Relaxed structures: HgSe

In HgSe, one Hg atom in 27 was replaced by Fe, Co or Te. All runs used one cell of 54 atoms, in which the atoms and the lattice relaxed.

HgSe (F-43m), relaxed in HISS (our DFT code):
{"group": "F-43m", "cell": {"a": 6.124}, "sites": [["Hg", "4a", 0, 0, 0], ["Se", "4d", 0.25, 0.25, 0.75]]}

Fe substituting for Hg in HgSe (F-43m), 1 in 27, spin-polarized, relaxed in r2SCAN (our DFT code):
{"group": "F-43m", "cell": {"a": 18.498}, "sites": [["Fe", "4a", 0, 0, 0], ["Hg", "16e", 0.1667, 0.1667, 0.6667], ["Hg", "16e", 0.167, 0.167, 0.333], ["Hg", "24f", 0, 0, 0.3339], ["Hg", "48h", 0.0005, 0.1651, 0.1651], ["Se", "4d", 0.25, 0.25, 0.75], ["Se", "16e", 0.0769, 0.0769, 0.0769], ["Se", "16e", 0.0836, 0.0836, 0.4164], ["Se", "24g", 0.0825, 0.25, 0.25], ["Se", "48h", 0.0831, 0.0831, 0.75]]}

Fe substituting for Hg in HgSe (F-43m), 1 in 27, spin-polarized, relaxed in PBEsol (our DFT code):
{"group": "F-43m", "cell": {"a": 18.34}, "sites": [["Fe", "4a", 0, 0, 0], ["Hg", "16e", 0.1667, 0.1667, 0.6667], ["Hg", "16e", 0.1671, 0.1671, 0.3329], ["Hg", "24f", 0, 0, 0.3339], ["Hg", "48h", 0.0007, 0.1648, 0.1648], ["Se", "4d", 0.25, 0.25, 0.75], ["Se", "16e", 0.076, 0.076, 0.076], ["Se", "16e", 0.0836, 0.0836, 0.4164], ["Se", "24g", 0.0824, 0.25, 0.25], ["Se", "48h", 0.0831, 0.0831, 0.7501]]}

Fe substituting for Hg in HgSe (F-43m), 1 in 27, spin-polarized, relaxed in r2SCAN+rVV10 (our DFT code):
{"group": "F-43m", "cell": {"a": 18.381}, "sites": [["Fe", "4a", 0, 0, 0], ["Hg", "16e", 0.1667, 0.1667, 0.6667], ["Hg", "16e", 0.167, 0.167, 0.333], ["Hg", "24f", 0, 0, 0.3338], ["Hg", "48h", 0.0006, 0.1652, 0.1652], ["Se", "4d", 0.25, 0.25, 0.75], ["Se", "16e", 0.0768, 0.0768, 0.0768], ["Se", "16e", 0.0835, 0.0835, 0.4165], ["Se", "24g", 0.0825, 0.25, 0.25], ["Se", "48h", 0.0831, 0.0831, 0.75]]}

Fe substituting for Hg in HgSe (F-43m), 1 in 27, spin-polarized, relaxed in HSE06 (VASP):
{"group": "F-43m", "cell": {"a": 18.513}, "sites": [["Fe", "4a", 0, 0, 0], ["Hg", "16e", 0.1667, 0.1667, 0.6667], ["Hg", "16e", 0.1669, 0.1669, 0.3331], ["Hg", "24f", 0, 0, 0.3338], ["Hg", "48h", 0.0001, 0.1656, 0.8344], ["Se", "4d", 0.25, 0.25, 0.75], ["Se", "16e", 0.0774, 0.0774, 0.0774], ["Se", "16e", 0.0835, 0.0835, 0.4165], ["Se", "24g", 0.0827, 0.25, 0.25], ["Se", "48h", 0.0831, 0.0831, 0.7499]]}

Co substituting for Hg in HgSe (F-43m), 1 in 27, spin-polarized, relaxed in r2SCAN (our DFT code):
{"group": "F-43m", "cell": {"a": 18.48}, "sites": [["Co", "4a", 0, 0, 0], ["Hg", "16e", 0.1667, 0.1667, 0.6667], ["Hg", "16e", 0.1672, 0.1672, 0.3328], ["Hg", "24f", 0, 0, 0.3337], ["Hg", "48h", 0.0009, 0.1645, 0.1645], ["Se", "4d", 0.25, 0.25, 0.75], ["Se", "16e", 0.0763, 0.0763, 0.0763], ["Se", "16e", 0.0836, 0.0836, 0.4164], ["Se", "24g", 0.0822, 0.25, 0.25], ["Se", "48h", 0.0832, 0.0832, 0.7501]]}

Co substituting for Hg in HgSe (F-43m), 1 in 27, spin-polarized, relaxed in PBEsol (our DFT code):
{"group": "F-43m", "cell": {"a": 18.318}, "sites": [["Co", "4a", 0, 0, 0], ["Hg", "16e", 0.1666, 0.1666, 0.6666], ["Hg", "16e", 0.1673, 0.1673, 0.3327], ["Hg", "24f", 0, 0, 0.3337], ["Hg", "48h", 0.0012, 0.1641, 0.1641], ["Se", "4d", 0.25, 0.25, 0.75], ["Se", "16e", 0.0747, 0.0747, 0.0747], ["Se", "16e", 0.0836, 0.0836, 0.4164], ["Se", "24g", 0.0821, 0.25, 0.25], ["Se", "48h", 0.0831, 0.0831, 0.7502]]}

Co substituting for Hg in HgSe (F-43m), 1 in 27, spin-polarized, relaxed in r2SCAN+rVV10 (our DFT code):
{"group": "F-43m", "cell": {"a": 18.363}, "sites": [["Co", "4a", 0, 0, 0], ["Hg", "16e", 0.1666, 0.1666, 0.6666], ["Hg", "16e", 0.1672, 0.1672, 0.3328], ["Hg", "24f", 0, 0, 0.3336], ["Hg", "48h", 0.0011, 0.1645, 0.1645], ["Se", "4d", 0.25, 0.25, 0.75], ["Se", "16e", 0.0762, 0.0762, 0.0762], ["Se", "16e", 0.0836, 0.0836, 0.4164], ["Se", "24g", 0.0822, 0.25, 0.25], ["Se", "48h", 0.0832, 0.0832, 0.7502]]}

Te substituting for Hg in HgSe (F-43m), 1 in 27, relaxed in r2SCAN (our DFT code):
{"group": "R3m", "cell": {"a": 13.12, "c": 32.389}, "sites": [["Hg", "3a", 0, 0, 0.3334], ["Hg", "3a", 0, 0, 0.6662], ["Hg", "9b", 0.1054, 0.5527, 0.5505], ["Hg", "9b", 0.1056, 0.5528, 0.8918], ["Hg", "9b", 0.111, 0.2221, 0.5556], ["Hg", "9b", 0.2031, 0.1015, 0.1135], ["Hg", "9b", 0.2217, 0.1109, 0.7776], ["Hg", "9b", 0.222, 0.111, 0.4439], ["Hg", "18c", 0.0048, 0.3381, 0.3377], ["Se", "3a", 0, 0, 0.0767], ["Se", "3a", 0, 0, 0.4168], ["Se", "3a", 0, 0, 0.7493], ["Se", "9b", 0.0916, 0.5458, 0.635], ["Se", "9b", 0.1094, 0.5547, 0.9741], ["Se", "9b", 0.1103, 0.5552, 0.3054], ["Se", "9b", 0.215, 0.1075, 0.1952], ["Se", "9b", 0.2216, 0.1108, 0.5276], ["Se", "9b", 0.222, 0.444, 0.5273], ["Se", "18c", 0.0043, 0.3353, 0.7524], ["Te", "3a", 0, 0, 0.9705]]}

Te substituting for Hg in HgSe (F-43m), 1 in 27, relaxed in PBEsol (our DFT code):
{"group": "R3m", "cell": {"a": 13.018, "c": 32.078}, "sites": [["Hg", "3a", 0, 0, 0.3339], ["Hg", "3a", 0, 0, 0.6666], ["Hg", "9b", 0.106, 0.553, 0.5518], ["Hg", "9b", 0.1078, 0.5539, 0.8906], ["Hg", "9b", 0.1111, 0.2222, 0.5557], ["Hg", "9b", 0.2045, 0.1023, 0.1123], ["Hg", "9b", 0.2214, 0.1107, 0.7781], ["Hg", "9b", 0.2221, 0.111, 0.4443], ["Hg", "18c", 0.0063, 0.3379, 0.3374], ["Se", "3a", 0, 0, 0.0756], ["Se", "3a", 0, 0, 0.417], ["Se", "3a", 0, 0, 0.7497], ["Se", "9b", 0.0907, 0.5453, 0.6357], ["Se", "9b", 0.1103, 0.5551, 0.9734], ["Se", "9b", 0.1108, 0.5554, 0.3056], ["Se", "9b", 0.2163, 0.1082, 0.1944], ["Se", "9b", 0.2216, 0.1108, 0.5279], ["Se", "9b", 0.2222, 0.4443, 0.5278], ["Se", "18c", 0.0034, 0.3347, 0.7524], ["Te", "3a", 0, 0, 0.9714]]}

Te substituting for Hg in HgSe (F-43m), 1 in 27, relaxed in r2SCAN+rVV10 (our DFT code):
{"group": "R3m", "cell": {"a": 13.025, "c": 32.187}, "sites": [["Hg", "3a", 0, 0, 0.3318], ["Hg", "3a", 0, 0, 0.6661], ["Hg", "9b", 0.1025, 0.5513, 0.8935], ["Hg", "9b", 0.1047, 0.5524, 0.5483], ["Hg", "9b", 0.1104, 0.2209, 0.5559], ["Hg", "9b", 0.1977, 0.0988, 0.1147], ["Hg", "9b", 0.2212, 0.1106, 0.4433], ["Hg", "9b", 0.2221, 0.4442, 0.4436], ["Hg", "18c", 0.0015, 0.338, 0.3384], ["Se", "3a", 0, 0, 0.0738], ["Se", "3a", 0, 0, 0.416], ["Se", "3a", 0, 0, 0.7491], ["Se", "9b", 0.0902, 0.5451, 0.6337], ["Se", "9b", 0.1074, 0.5537, 0.9754], ["Se", "9b", 0.1099, 0.5549, 0.3055], ["Se", "9b", 0.212, 0.106, 0.196], ["Se", "9b", 0.2214, 0.4428, 0.5269], ["Se", "9b", 0.2214, 0.1107, 0.5272], ["Se", "18c", 0.0065, 0.3367, 0.753], ["Te", "3a", 0, 0, 0.9686]]}

Te substituting for Hg in HgSe (F-43m), 1 in 27, relaxed in HSE06 (VASP):
{"group": "R3m", "cell": {"a": 13.121, "c": 32.305}, "sites": [["Hg", "3a", 0, 0, 0.3339], ["Hg", "3a", 0, 0, 0.6647], ["Hg", "9b", 0.1, 0.55, 0.5543], ["Hg", "9b", 0.1082, 0.5541, 0.8902], ["Hg", "9b", 0.1096, 0.5548, 0.2198], ["Hg", "9b", 0.2032, 0.1016, 0.1113], ["Hg", "9b", 0.219, 0.1095, 0.7796], ["Hg", "9b", 0.2219, 0.4438, 0.1097], ["Hg", "18c", 0.0115, 0.3406, 0.3377], ["Se", "3a", 0, 0, 0.0733], ["Se", "3a", 0, 0, 0.417], ["Se", "3a", 0, 0, 0.7493], ["Se", "9b", 0.0971, 0.5486, 0.6384], ["Se", "9b", 0.1106, 0.5553, 0.3049], ["Se", "9b", 0.1111, 0.5555, 0.9731], ["Se", "9b", 0.2148, 0.1074, 0.1937], ["Se", "9b", 0.2191, 0.1096, 0.8626], ["Se", "9b", 0.2222, 0.1111, 0.5276], ["Se", "18c", 0.0027, 0.3335, 0.7525], ["Te", "3a", 0, 0, 0.9711]]}
